Relaxed structures: Tl2Ba2CuO6

A uniaxial stress strained Tl2Ba2CuO6 along [001]. Positive strain is tensile. Indices refer to the conventional cell of the ordered crystal (I4/mmm). The atoms and the rest of the lattice relaxed, so that the only stress is the imposed one.

Tl2Ba2CuO6 (I4/mmm), unstable to distortion according to a learned potential, relaxed in PBEsol (Quantum ESPRESSO) (doubtful):
{"group": "I4/mmm", "cell": {"a": 3.83, "c": 23.469}, "sites": [["Ba", "4e", 0, 0, 0.0816], ["Cu", "2b", 0, 0, 0.5], ["O", "4c", 0, 0.5, 0], ["O", "4e", 0, 0, 0.2107], ["O", "4e", 0, 0, 0.3837], ["Tl", "4e", 0, 0, 0.2982]]}

Tl2Ba2CuO6 (I4/mmm), -0.5% uniaxial strain along [001], relaxed in PBEsol (Quantum ESPRESSO) (doubtful):
{"group": "I4/mmm", "cell": {"a": 3.838, "c": 23.352}, "sites": [["Ba", "4e", 0, 0, 0.0817], ["Cu", "2b", 0, 0, 0.5], ["O", "4c", 0, 0.5, 0], ["O", "4e", 0, 0, 0.2105], ["O", "4e", 0, 0, 0.384], ["Tl", "4e", 0, 0, 0.2983]]}

Tl2Ba2CuO6 (I4/mmm), -1% uniaxial strain along [001], relaxed in PBEsol (Quantum ESPRESSO) (doubtful):
{"group": "I4/mmm", "cell": {"a": 3.845, "c": 23.235}, "sites": [["Ba", "4e", 0, 0, 0.0817], ["Cu", "2b", 0, 0, 0.5], ["O", "4c", 0, 0.5, 0], ["O", "4e", 0, 0, 0.2102], ["O", "4e", 0, 0, 0.3844], ["Tl", "4e", 0, 0, 0.2984]]}

Tl2Ba2CuO6 (I4/mmm), -1.5% uniaxial strain along [001], relaxed in PBEsol (Quantum ESPRESSO) (doubtful):
{"group": "I4/mmm", "cell": {"a": 3.851, "c": 23.118}, "sites": [["Ba", "4e", 0, 0, 0.0818], ["Cu", "2b", 0, 0, 0.5], ["O", "4c", 0, 0.5, 0], ["O", "4e", 0, 0, 0.2099], ["O", "4e", 0, 0, 0.3848], ["Tl", "4e", 0, 0, 0.2984]]}

Tl2Ba2CuO6 (I4/mmm), -1.5% uniaxial strain along [001], other dimensions held, relaxed in PBEsol (Quantum ESPRESSO) (doubtful):
{"group": "I4/mmm", "cell": {"a": 3.83, "c": 23.118}, "sites": [["Ba", "4e", 0, 0, 0.082], ["Cu", "2b", 0, 0, 0.5], ["O", "4c", 0, 0.5, 0], ["O", "4e", 0, 0, 0.2098], ["O", "4e", 0, 0, 0.385], ["Tl", "4e", 0, 0, 0.2985]]}
